Relaxed structures from a DFT study of N on O's site in HfZrO4 (Cmmm)

They can include metastable forms and reference structures, such as a clean host or a free molecule. Learned potentials proposed many of the starting structures, and made any amorphous part.

A periodic cell (Hf12NO47Zr12, charge +3), relaxed in HSE06:
72
Lattice="6.855 -6.8707 0 -6.855 -6.8707 0 0 0 -9.7154" pbc="T T T"
O -1.376 -10.27 -9.71
O -2.161 -6.869 -9.685
O 4.749 -6.9 -9.709
O -1.334 -3.325 -9.676
N -4.981 -7.817 -8.817
O -3.952 -8.738 -8.44
O 0.028 -12.435 -8.151
O 0.607 -1.291 -8.168
Zr -0.004 -10.292 -8.109
O 3.376 -8.921 -8.096
O 0.014 -8.195 -8.101
Zr 3.372 -6.846 -8.082
O -0.051 -5.576 -8.088
O -3.453 -4.701 -8.116
O 3.435 -4.692 -8.104
Zr 0.031 -3.575 -8.115
Zr -3.299 -6.678 -7.97
O 1.312 -10.305 -6.472
O -1.381 -10.249 -6.514
Hf 3.406 -10.237 -6.463
Hf 0.06 -6.907 -6.45
O 4.825 -6.892 -6.543
O 1.329 -3.481 -6.476
O -1.33 -3.334 -6.546
Hf 0.064 -13.608 -6.418
O -2.064 -6.945 -6.437
O 2.135 -6.833 -6.449
O -4.72 -6.735 -6.403
Hf 3.39 -3.537 -6.383
Zr -0.035 -10.254 -4.855
O -3.461 -8.978 -4.884
Zr -3.447 -6.867 -4.856
Zr 3.552 -6.912 -4.863
O -0.015 -5.525 -4.886
O -3.381 -4.752 -4.883
O 3.459 -4.772 -4.863
Zr -0.044 -3.41 -4.874
O 0.043 -1.285 -4.881
O 0.001 -12.385 -4.839
O 3.428 -8.969 -4.835
O 0.033 -8.183 -4.837
O -2.036 -6.87 -3.263
Hf 0.093 -6.806 -3.258
O 2.144 -6.845 -3.282
O 1.307 -3.434 -3.255
Hf -3.46 -10.262 -3.242
O -1.357 -10.29 -3.234
O 1.312 -10.311 -3.246
Hf -6.798 -6.891 -3.233
O -4.7 -6.855 -3.195
O 4.809 -6.863 -3.217
Hf -3.455 -3.489 -3.239
O -1.358 -3.429 -3.247
O 3.414 -8.969 -1.653
Zr -3.216 -6.88 -1.736
Zr 3.396 -6.894 -1.664
O 3.428 -4.774 -1.67
O 0.084 -12.42 -1.573
Zr -0.012 -10.263 -1.63
O -3.458 -8.954 -1.629
O -0.004 -8.177 -1.641
O -0.066 -5.545 -1.617
O -3.455 -4.799 -1.562
Zr -0.03 -3.435 -1.631
O 0.028 -1.313 -1.611
Hf 6.694 -6.828 -0.07
Hf 3.394 -3.523 -0.094
O 1.319 -10.265 -0.012
Hf 3.414 -10.223 -0.014
Hf 0.004 -6.902 -0.018
O 2.086 -6.826 -0.018
O 1.306 -3.583 -0.047

A periodic cell (Hf12NO47Zr12, charge +5), relaxed in DD-RSH-CAM:
72
Lattice="6.855 -6.8707 0 -6.855 -6.8707 0 0 0 -9.7154" pbc="T T T"
O 4.708 -6.968 -9.706
O -1.387 -3.427 -9.696
O -1.441 -10.003 -9.536
O -0.081 -12.402 -8.117
Zr 0.124 -10.386 -8.094
O -3.706 -9.171 -8.109
O 3.351 -9.105 -8.093
Zr -2.046 -8.164 -8.121
O 0.001 -8.13 -8.116
Zr 3.339 -6.964 -8.089
O 0.019 -5.508 -8.098
O 3.417 -4.894 -8.101
Zr -0.026 -3.392 -8.097
O 0.075 -1.284 -8.124
N -4.406 -6.03 -7.934
O -3.71 -5.022 -7.947
O -4.665 -6.484 -6.8
O -1.434 -10.015 -6.661
O -1.967 -7.014 -6.483
O 4.746 -6.971 -6.508
Hf 6.71 -6.884 -6.477
Hf 3.297 -3.61 -6.46
O 1.261 -3.528 -6.451
O -1.383 -3.398 -6.494
O 1.31 -10.333 -6.447
O 2.161 -6.878 -6.432
Hf 0.147 -6.694 -6.407
Hf 3.419 -10.191 -6.332
O -0.035 -12.377 -4.914
Zr -0.071 -10.219 -4.855
O -3.52 -8.966 -4.941
O 0.081 -8.153 -4.88
Zr -3.305 -6.897 -4.896
O -3.403 -4.797 -4.87
O 0.103 -1.259 -4.88
O 3.399 -8.994 -4.775
Zr 3.531 -6.867 -4.808
O -0.006 -5.493 -4.812
O 3.483 -4.784 -4.81
Zr -0.053 -3.375 -4.832
O -2.036 -6.937 -3.318
Hf 0.129 -6.881 -3.258
O 2.167 -6.866 -3.254
O -4.635 -6.842 -3.26
O 1.25 -10.317 -3.234
Hf -3.488 -10.239 -3.25
O -1.377 -10.196 -3.236
O 4.84 -6.907 -3.225
Hf -6.739 -6.774 -3.233
Hf -3.491 -3.542 -3.222
O -1.39 -3.403 -3.229
O 1.288 -3.395 -3.238
Zr -3.193 -6.932 -1.743
Zr 3.471 -6.88 -1.686
O -0.035 -5.494 -1.695
O 3.473 -4.79 -1.682
O -0.012 -12.372 -1.552
Zr -0.064 -10.212 -1.622
O -3.508 -8.963 -1.559
O 3.395 -9.02 -1.639
O 0.046 -8.138 -1.613
O -3.457 -4.856 -1.556
Zr -0.05 -3.364 -1.645
O 0.111 -1.255 -1.585
Hf 3.413 -10.235 -0.104
Hf 0.135 -6.669 -0.084
O 1.31 -10.34 -0.024
O -2.018 -6.984 -0.01
O 2.14 -6.861 -0.043
Hf 6.624 -6.869 -0.006
Hf 3.295 -3.626 -0.029
O 1.262 -3.544 -0.032

A periodic cell (Hf12NO47Zr12, charge +4, net moment 1 μB), relaxed in DD-RSH-CAM:
72
Lattice="6.855 -6.8707 0 -6.855 -6.8707 0 0 0 -9.7154" pbc="T T T"
O -1.385 -3.444 -9.703
O -1.424 -10.135 -9.639
O -0.04 -12.393 -8.146
Zr 0.032 -10.351 -8.098
O -3.643 -9.171 -8.11
O 3.395 -9.092 -8.094
O -0.21 -8.104 -8.118
Zr -2.263 -7.828 -8.109
Zr 3.399 -6.972 -8.079
O 0.006 -5.52 -8.097
O 3.419 -4.893 -8.105
Zr -0.033 -3.397 -8.097
O 0.077 -1.278 -8.134
O -3.724 -4.945 -7.96
N -4.032 -6.213 -7.861
O -4.66 -6.496 -6.696
O -1.424 -10.145 -6.564
O 1.274 -10.253 -6.463
O 2.172 -6.908 -6.454
O 4.793 -6.921 -6.505
Hf 6.811 -6.835 -6.497
Hf 3.328 -3.62 -6.455
O 1.269 -3.514 -6.466
O -1.384 -3.411 -6.489
Hf 3.384 -10.255 -6.372
O -1.955 -6.935 -6.371
Hf 0.155 -6.713 -6.401
O -0.016 -12.377 -4.887
Zr -0.072 -10.228 -4.861
O -3.52 -8.984 -4.938
O 0.077 -8.151 -4.878
Zr -3.411 -6.893 -4.915
O 0.113 -1.256 -4.899
O 3.406 -9.003 -4.806
Zr 3.548 -6.898 -4.827
O 0.042 -5.49 -4.817
O -3.428 -4.79 -4.847
O 3.453 -4.804 -4.804
Zr -0.052 -3.371 -4.845
O -4.673 -6.862 -3.258
O -2.05 -6.917 -3.338
Hf 0.107 -6.881 -3.265
O 2.16 -6.901 -3.268
Hf 3.368 -3.385 -3.25
O 1.265 -10.303 -3.234
O -1.383 -10.213 -3.231
O 4.824 -6.928 -3.214
Hf -6.769 -6.794 -3.239
Hf -3.491 -3.51 -3.223
O -1.381 -3.398 -3.23
O 1.289 -3.384 -3.241
Zr -3.208 -6.923 -1.789
Zr 3.427 -6.913 -1.681
O 0.007 -5.497 -1.692
O 3.432 -4.81 -1.686
O 0.019 -12.384 -1.569
Zr -0.057 -10.227 -1.617
O -3.504 -8.964 -1.559
O 3.395 -9.036 -1.601
O 0.042 -8.138 -1.616
O -3.489 -4.859 -1.575
Zr -0.04 -3.373 -1.639
O 0.104 -1.265 -1.581
Hf 3.392 -10.304 -0.06
O -2.019 -6.885 -0.101
Hf 0.136 -6.693 -0.086
O 1.291 -10.281 -0.001
O 2.136 -6.894 -0.011
O 4.711 -6.936 -0.013
Hf 6.624 -6.86 -0.015
Hf 3.332 -3.628 -0.036
O 1.273 -3.53 -0.02

A periodic cell (Hf12NO47Zr12, charge +3, net moment 2 μB), relaxed in DD-RSH-CAM:
72
Lattice="6.855 -6.8707 0 -6.855 -6.8707 0 0 0 -9.7154" pbc="T T T"
O -1.387 -10.284 -9.691
O 1.316 -10.271 -9.707
O -2.095 -6.853 -9.702
Hf 6.653 -6.891 -9.707
O 2.104 -6.817 -9.698
N -4.652 -7.583 -9.401
O -4.063 -8.449 -8.745
O 0.051 -12.428 -8.136
Zr -0.017 -10.299 -8.093
O 3.41 -8.91 -8.084
O 0.003 -8.188 -8.082
Zr 3.419 -6.849 -8.062
O -0.167 -5.569 -8.064
O -3.401 -4.652 -8.089
O 3.429 -4.656 -8.1
Zr -0.044 -3.444 -8.093
O -0.054 -1.334 -8.09
Zr -3.031 -6.532 -7.938
O -4.633 -6.833 -6.582
O -1.386 -10.281 -6.489
O 1.315 -10.285 -6.479
Hf -6.788 -6.862 -6.492
O 4.798 -6.824 -6.482
O -1.35 -3.411 -6.456
O 1.347 -3.44 -6.508
Hf 3.402 -10.205 -6.428
Hf 0.107 -6.886 -6.433
O 2.163 -6.816 -6.45
O -2.014 -6.895 -6.336
Hf 3.405 -3.643 -6.315
O 0.054 -12.423 -4.856
O -3.469 -9.008 -4.897
Zr -3.536 -6.892 -4.862
O 0.058 -5.535 -4.851
O -3.461 -4.772 -4.885
Zr -0.009 -3.428 -4.851
O 0.075 -1.303 -4.86
Zr -0.006 -10.307 -4.845
O 3.429 -8.982 -4.804
O 0.056 -8.205 -4.845
Zr 3.551 -6.932 -4.828
O 3.438 -4.808 -4.784
O -2.063 -6.882 -3.3
Hf 0.072 -6.862 -3.252
O 2.136 -6.88 -3.26
O -1.343 -10.306 -3.237
O 1.316 -10.329 -3.221
Hf -3.443 -10.232 -3.227
Hf -6.814 -6.867 -3.214
O -4.697 -6.88 -3.174
O 4.794 -6.883 -3.197
Hf -3.446 -3.522 -3.232
O -1.349 -3.454 -3.246
O 1.325 -3.42 -3.226
Zr -3.2 -6.872 -1.732
Zr 3.374 -6.917 -1.655
O 3.414 -4.786 -1.674
O 0.051 -12.432 -1.558
Zr -0.015 -10.301 -1.614
O -3.4 -8.976 -1.623
O 3.407 -8.982 -1.65
O -0.008 -8.189 -1.613
O -0.033 -5.559 -1.625
O -3.448 -4.802 -1.555
Zr -0.027 -3.449 -1.622
O 0.018 -1.324 -1.588
Hf 3.393 -3.591 -0.134
Hf 3.404 -10.202 -0.021
Hf 0.045 -6.874 0.001
O 4.703 -6.843 -0.007
O 1.305 -3.533 -0.003
O -1.361 -3.391 -0.003

A periodic cell (Hf12NO47Zr12, charge +2, net moment 1 μB), relaxed in DD-RSH-CAM:
72
Lattice="6.855 -6.8707 0 -6.855 -6.8707 0 0 0 -9.7154" pbc="T T T"
O -1.313 -10.348 -9.694
Hf -0.028 -6.857 -9.701
O 2.035 -6.873 -9.712
O 1.347 -3.463 -9.707
Hf 6.593 -6.634 -9.603
Zr 0.022 -10.22 -8.085
O -3.443 -8.957 -8.128
O 3.41 -8.997 -8.104
O -0.029 -8.142 -8.087
Zr 3.353 -6.898 -8.079
O -0.04 -5.508 -8.107
O -3.452 -4.817 -8.122
O 3.435 -4.785 -8.099
Zr 0.003 -3.37 -8.103
O -0.022 -1.247 -8.138
O 0.022 -12.352 -8.031
Zr -3.247 -6.893 -7.956
O -1.326 -10.259 -6.486
O 1.339 -10.27 -6.474
O -4.727 -6.888 -6.516
O 4.767 -6.893 -6.506
Hf 0.065 -6.785 -6.466
Hf 3.43 -3.454 -6.485
Hf -3.423 -3.445 -6.476
O -1.321 -3.397 -6.484
O 1.322 -3.399 -6.479
Hf 0.016 -0.029 -6.473
O -2.058 -6.866 -6.45
O 2.108 -6.864 -6.448
O 0.004 -12.386 -4.876
Zr -0.001 -10.243 -4.871
O -3.432 -8.989 -4.866
O 3.445 -8.996 -4.857
O 0.014 -8.161 -4.88
Zr 3.506 -6.898 -4.857
O -3.4 -4.775 -4.866
O 3.462 -4.787 -4.88
Zr -3.482 -6.888 -4.85
O -0.006 -5.506 -4.842
Zr -0.004 -3.388 -4.847
O 0.01 -1.274 -4.822
Hf 0.013 -13.582 -3.292
O -1.312 -10.305 -3.259
O -2.089 -6.905 -3.296
Hf 0.026 -6.883 -3.275
O 2.096 -6.881 -3.28
O -4.754 -6.823 -3.293
Hf 3.451 -3.47 -3.256
O 1.331 -10.303 -3.24
O 4.787 -6.911 -3.192
Hf -3.425 -3.457 -3.236
O -1.302 -3.363 -3.18
O 1.342 -3.434 -3.237
Zr -3.324 -6.934 -1.725
O -0.084 -12.368 -1.613
Zr 0.004 -10.256 -1.623
O -3.321 -9.023 -1.644
O 3.387 -8.998 -1.625
O -0.041 -8.165 -1.618
Zr 3.333 -6.898 -1.642
O -0.012 -5.548 -1.63
O -3.442 -4.821 -1.608
O 3.403 -4.795 -1.627
Zr 0.059 -3.556 -1.611
O 0.469 -1.188 -1.44
N -5.338 -7.427 -0.788
O 1.33 -10.297 -0.005
O -2.195 -6.874 -0.009
O 4.65 -6.918 -0.02
Hf -3.42 -3.454 -0.012
Hf 3.45 -3.464 -0.011
O -1.308 -3.387 -0.039

A periodic cell (Hf12NO47Zr12, charge +1, net moment 2 μB), relaxed in DD-RSH-CAM:
72
Lattice="6.855 -6.8707 0 -6.855 -6.8707 0 0 0 -9.7154" pbc="T T T"
O -0.02 -12.422 -8.117
Zr -0.004 -10.305 -8.098
O 3.41 -8.984 -8.094
O -3.433 -8.946 -8.114
O -0.003 -8.193 -8.091
Zr 3.373 -6.871 -8.078
O -0.003 -5.548 -8.091
O -3.433 -4.796 -8.114
O 3.41 -4.757 -8.094
Zr -0.004 -3.436 -8.097
O -0.02 -1.319 -8.117
Zr -3.226 -6.871 -8.009
O -1.337 -10.299 -6.482
O 1.325 -10.316 -6.482
Hf 3.418 -10.308 -6.476
Hf -6.833 -6.87 -6.489
O -4.718 -6.871 -6.523
Hf 0.057 -6.87 -6.463
O 4.769 -6.871 -6.502
O -1.338 -3.442 -6.482
O 1.325 -3.425 -6.482
Hf 3.419 -3.434 -6.476
O -2.057 -6.871 -6.421
O 2.117 -6.871 -6.448
O 0.023 -12.424 -4.859
Zr -0.008 -10.31 -4.861
O -3.441 -8.969 -4.86
O 3.437 -8.984 -4.86
O 0.027 -8.201 -4.86
Zr -3.499 -6.871 -4.858
Zr 3.501 -6.871 -4.86
O 0.027 -5.54 -4.86
O -3.441 -4.773 -4.86
O 3.437 -4.757 -4.86
Zr -0.008 -3.431 -4.861
O 0.023 -1.318 -4.859
O -2.055 -6.871 -3.303
Hf 0.057 -6.871 -3.256
O 2.117 -6.871 -3.271
O -1.336 -10.3 -3.239
O 1.324 -10.316 -3.238
Hf 3.418 -10.309 -3.245
Hf -6.831 -6.87 -3.229
O -4.716 -6.871 -3.195
O 4.769 -6.871 -3.218
O -1.336 -3.441 -3.239
O 1.324 -3.425 -3.238
Hf 3.419 -3.433 -3.244
Zr -3.22 -6.871 -1.709
O -0.02 -12.423 -1.601
Zr -0.005 -10.305 -1.621
O 3.41 -8.985 -1.626
O -3.43 -8.946 -1.607
O -0.006 -8.194 -1.629
Zr 3.374 -6.871 -1.642
O -0.005 -5.547 -1.629
O -3.43 -4.795 -1.607
O 3.409 -4.757 -1.626
Zr -0.005 -3.436 -1.621
O -0.02 -1.319 -1.601
O -1.338 -10.308 -0.001
O 1.324 -10.301 -0.002
Hf 3.42 -10.3 -0.002
N -4.865 -6.871 -0.01
O -2.067 -6.871 -0.001
Hf 0.03 -6.87 -0.003
O 2.076 -6.871 -0.002
O 4.642 -6.871 -0.002
Hf 6.623 -6.87 -0.001
O -1.338 -3.434 -0.001
O 1.324 -3.44 -0.002
Hf 3.42 -3.442 -0.002

A periodic cell (Hf12NO47Zr12, net moment 1 μB), relaxed in DD-RSH-CAM:
72
Lattice="6.855 -6.8707 0 -6.855 -6.8707 0 0 0 -9.7154" pbc="T T T"
O -0.037 -12.398 -8.096
Zr -0.006 -10.296 -8.096
O -3.429 -8.959 -8.103
O 3.421 -8.97 -8.093
O 0.007 -8.186 -8.091
Zr -3.355 -6.86 -8.078
Zr 3.415 -6.86 -8.085
O 0.006 -5.532 -8.091
O -3.428 -4.76 -8.103
O 3.421 -4.748 -8.093
Zr -0.006 -3.422 -8.095
O -0.036 -1.32 -8.096
Hf -3.434 -10.292 -6.475
O -1.335 -10.284 -6.474
O 1.326 -10.304 -6.479
Hf 3.421 -10.298 -6.474
Hf -6.834 -6.859 -6.483
O -4.741 -6.859 -6.479
Hf 0.02 -6.859 -6.469
O 2.109 -6.859 -6.466
O 4.762 -6.86 -6.48
O -1.335 -3.434 -6.474
O 1.326 -3.415 -6.479
O -2.067 -6.86 -6.434
O 0.002 -12.405 -4.857
Zr -0.003 -10.296 -4.857
O -3.435 -8.969 -4.857
O 3.428 -8.972 -4.857
O 0.027 -8.192 -4.857
Zr -3.436 -6.859 -4.857
Zr 3.455 -6.859 -4.857
O 0.026 -5.527 -4.857
O -3.435 -4.75 -4.857
O 3.429 -4.747 -4.857
Zr -0.004 -3.422 -4.857
O 0.003 -1.314 -4.857
O -2.067 -6.86 -3.279
Hf -3.434 -10.292 -3.24
O -1.335 -10.284 -3.24
O 1.326 -10.304 -3.235
Hf 3.421 -10.298 -3.24
Hf -6.834 -6.859 -3.232
O -4.741 -6.859 -3.235
Hf 0.02 -6.859 -3.245
O 2.109 -6.859 -3.248
O 4.762 -6.86 -3.234
O -1.335 -3.434 -3.24
O 1.326 -3.415 -3.235
O -0.037 -12.398 -1.618
Zr -0.007 -10.295 -1.619
O -3.429 -8.959 -1.611
O 3.42 -8.97 -1.621
O 0.007 -8.187 -1.623
Zr -3.356 -6.86 -1.636
Zr 3.415 -6.86 -1.629
O 0.006 -5.532 -1.623
O -3.428 -4.76 -1.611
O 3.421 -4.749 -1.621
Zr -0.007 -3.423 -1.619
O -0.036 -1.32 -1.618
Hf -3.433 -10.298 0.001
O -1.336 -10.29 0.001
O 1.324 -10.299 0.001
Hf 3.422 -10.293 0.001
N -4.781 -6.859 0.001
O -2.057 -6.86 0.001
Hf 0.021 -6.859 0.001
O 2.097 -6.859 0.001
O 4.706 -6.86 0.001
Hf 6.775 -6.859 0
O -1.336 -3.428 0.001
O 1.324 -3.421 0.001

A periodic cell (Hf12NO47Zr12, charge -1), relaxed in DD-RSH-CAM:
72
Lattice="6.855 -6.8707 0 -6.855 -6.8707 0 0 0 -9.7154" pbc="T T T"
O -0.041 -12.405 -8.085
Zr -0.01 -10.309 -8.099
O -3.394 -8.996 -8.078
O 3.425 -8.983 -8.105
O 0.006 -8.201 -8.098
Zr -3.476 -6.872 -8.143
Zr 3.439 -6.872 -8.108
O 0.006 -5.54 -8.098
O 3.425 -4.76 -8.106
O -3.394 -4.747 -8.078
Zr -0.01 -3.425 -8.097
O -0.04 -1.334 -8.084
O -1.323 -10.305 -6.468
O 1.332 -10.311 -6.486
Hf -6.854 -6.868 -6.478
O -4.768 -6.871 -6.467
Hf -0.014 -6.868 -6.482
O 2.099 -6.87 -6.484
O 4.751 -6.871 -6.472
Hf -3.423 -3.433 -6.48
O -1.323 -3.436 -6.468
O 1.332 -3.431 -6.487
Hf 3.432 -3.441 -6.479
O -2.077 -6.871 -6.444
O -0.008 -12.41 -4.861
Zr 0.015 -10.304 -4.86
O -3.437 -8.99 -4.86
O 3.428 -8.976 -4.86
O 0.028 -8.202 -4.86
Zr -3.406 -6.872 -4.858
Zr 3.409 -6.872 -4.86
O 0.028 -5.538 -4.86
O -3.436 -4.753 -4.86
O 3.428 -4.767 -4.86
Zr 0.015 -3.436 -4.859
O -0.008 -1.33 -4.86
O -1.323 -10.305 -3.251
O -4.768 -6.871 -3.253
O -2.076 -6.871 -3.276
O -1.323 -3.436 -3.252
O 1.332 -10.31 -3.233
Hf -6.853 -6.871 -3.24
Hf -0.012 -6.871 -3.239
O 2.099 -6.871 -3.235
O 4.751 -6.87 -3.249
Hf -3.422 -3.432 -3.238
O 1.332 -3.431 -3.233
Hf 3.433 -3.44 -3.238
O -0.041 -12.406 -1.635
Zr -0.009 -10.309 -1.623
O -3.394 -8.996 -1.642
O 3.425 -8.983 -1.615
O 0.007 -8.201 -1.622
Zr -3.474 -6.872 -1.574
Zr 3.442 -6.872 -1.613
O 0.006 -5.539 -1.622
O 3.426 -4.76 -1.614
O -3.394 -4.747 -1.642
Zr -0.008 -3.429 -1.622
O -0.041 -1.334 -1.635
Hf -3.433 -10.282 -0.002
O -1.33 -10.296 -0.002
O 1.325 -10.325 -0.002
Hf -6.803 -6.866 -0.003
N -4.75 -6.872 -0.002
O -2.073 -6.871 -0.003
Hf -0.002 -6.867 -0.002
O 2.098 -6.871 -0.003
O 4.739 -6.873 -0.002
Hf -3.434 -3.462 -0.002
O -1.331 -3.444 -0.003
O 1.326 -3.416 -0.002

A periodic cell (Hf12NO47Zr12, charge +1), relaxed in DD-RSH-CAM:
72
Lattice="6.855 -6.8707 0 -6.855 -6.8707 0 0 0 -9.7154" pbc="T T T"
O -1.38 -10.266 -9.691
O 1.312 -10.273 -9.701
Hf 0.054 -6.869 -9.707
O 4.767 -6.876 -9.703
O -2.017 -6.77 -9.712
O 2.143 -6.831 -9.697
O -1.359 -3.42 -9.705
Hf 0.002 -0.08 -9.685
N -4.645 -7.305 -9.56
O -4.002 -8.449 -8.843
O 0.026 -12.429 -8.107
Zr -0.019 -10.319 -8.093
O 3.425 -8.919 -8.072
O 0.022 -8.204 -8.093
Zr 3.472 -6.835 -8.081
Zr -3.284 -6.646 -8.052
O -0.011 -5.554 -8.062
O -3.463 -4.668 -8.109
O 3.427 -4.624 -8.096
Zr -0.014 -3.453 -8.096
O -0.056 -1.357 -8.048
O -1.385 -10.275 -6.484
O 1.313 -10.301 -6.469
Hf 3.409 -10.256 -6.452
Hf -6.793 -6.872 -6.465
Hf 0.057 -6.896 -6.461
O -4.701 -6.847 -6.474
O 2.146 -6.84 -6.463
O 4.783 -6.823 -6.461
O -1.349 -3.452 -6.468
O 1.346 -3.428 -6.478
O -2.052 -6.942 -6.44
Hf 3.401 -3.607 -6.312
O -3.443 -9.014 -4.873
O 0.028 -5.551 -4.858
O -3.435 -4.77 -4.872
Zr -0.023 -3.443 -4.851
O 0.024 -12.415 -4.848
Zr -0.009 -10.314 -4.844
O 3.427 -8.993 -4.824
O 0.048 -8.217 -4.844
Zr -3.423 -6.889 -4.843
Zr 3.477 -6.943 -4.831
O 3.424 -4.807 -4.815
O 0.017 -1.327 -4.84
Hf -3.445 -10.277 -3.21
O -1.337 -10.339 -3.228
O 1.313 -10.325 -3.225
Hf -6.812 -6.87 -3.213
O -4.715 -6.871 -3.216
O -2.062 -6.889 -3.248
Hf 0.037 -6.878 -3.236
O 2.135 -6.875 -3.233
O 4.788 -6.843 -3.219
Hf -3.454 -3.502 -3.223
O -1.359 -3.481 -3.249
O 1.317 -3.436 -3.235
O -3.375 -8.976 -1.684
Zr -0.018 -10.312 -1.601
O 3.425 -8.968 -1.647
O 0.025 -8.208 -1.607
Zr -3.334 -6.869 -1.609
Zr 3.448 -6.871 -1.619
O 0.015 -5.56 -1.631
O -3.473 -4.77 -1.563
O 3.405 -4.743 -1.62
Zr -0.038 -3.46 -1.625
O -0.041 -1.353 -1.632
O 0.094 -12.444 -1.545
Hf 3.366 -3.435 -0.074
Hf 3.407 -10.205 -0.007
O 1.278 -3.528 -0.026

A periodic cell (Hf12NO47Zr12, charge +3), relaxed in DD-RSH-CAM:
72
Lattice="6.855 -6.8707 0 -6.855 -6.8707 0 0 0 -9.7154" pbc="T T T"
O -1.371 -10.274 -9.71
O -2.172 -6.861 -9.687
O 4.737 -6.896 -9.709
O -1.325 -3.337 -9.675
N -4.985 -7.813 -8.816
O -3.961 -8.728 -8.438
O 0.604 -1.283 -8.174
O 0.017 -12.438 -8.148
Zr -0.005 -10.292 -8.109
O 3.384 -8.925 -8.097
O 0.009 -8.193 -8.102
Zr 3.372 -6.849 -8.08
O -0.045 -5.578 -8.089
O -3.448 -4.7 -8.113
O 3.427 -4.687 -8.105
Zr 0.039 -3.583 -8.114
Zr -3.307 -6.673 -7.974
O -1.375 -10.257 -6.51
O 1.311 -10.302 -6.475
Hf 3.411 -10.238 -6.463
Hf 0.056 -6.906 -6.451
O 4.818 -6.886 -6.537
O 2.136 -6.839 -6.454
O 1.331 -3.485 -6.475
O -1.32 -3.349 -6.544
Hf 0.067 -13.61 -6.418
O -2.073 -6.931 -6.446
O -4.715 -6.736 -6.4
Hf 3.394 -3.545 -6.379
Zr -0.028 -10.257 -4.854
O -3.456 -8.982 -4.882
Zr -3.447 -6.866 -4.86
Zr 3.542 -6.913 -4.863
O -0.009 -5.53 -4.883
O 3.457 -4.771 -4.861
O -3.385 -4.747 -4.878
Zr -0.037 -3.412 -4.873
O 0.041 -1.283 -4.879
O 0.004 -12.389 -4.842
O 3.433 -8.968 -4.84
O 0.031 -8.183 -4.842
O -2.041 -6.869 -3.263
Hf 0.091 -6.813 -3.259
O 2.144 -6.849 -3.277
O 1.307 -3.432 -3.253
Hf -3.454 -10.266 -3.24
O -1.347 -10.289 -3.235
O 1.311 -10.308 -3.243
Hf -6.8 -6.89 -3.233
O -4.693 -6.856 -3.199
O 4.798 -6.866 -3.221
Hf -3.449 -3.479 -3.241
O -1.349 -3.43 -3.248
Zr -3.213 -6.877 -1.74
Zr 3.393 -6.892 -1.664
O 3.424 -4.768 -1.661
O 0.066 -12.425 -1.572
Zr -0.009 -10.264 -1.628
O -3.445 -8.953 -1.636
O 3.414 -8.969 -1.647
O -0.006 -8.176 -1.637
O -0.06 -5.55 -1.62
O -3.444 -4.794 -1.572
Zr -0.027 -3.435 -1.631
O 0.015 -1.309 -1.611
Hf 6.676 -6.827 -0.069
Hf 3.392 -3.512 -0.092
O 1.317 -10.269 -0.01
Hf 3.417 -10.229 -0.014
Hf 0.005 -6.9 -0.017
O 2.089 -6.832 -0.015
O 1.304 -3.576 -0.048
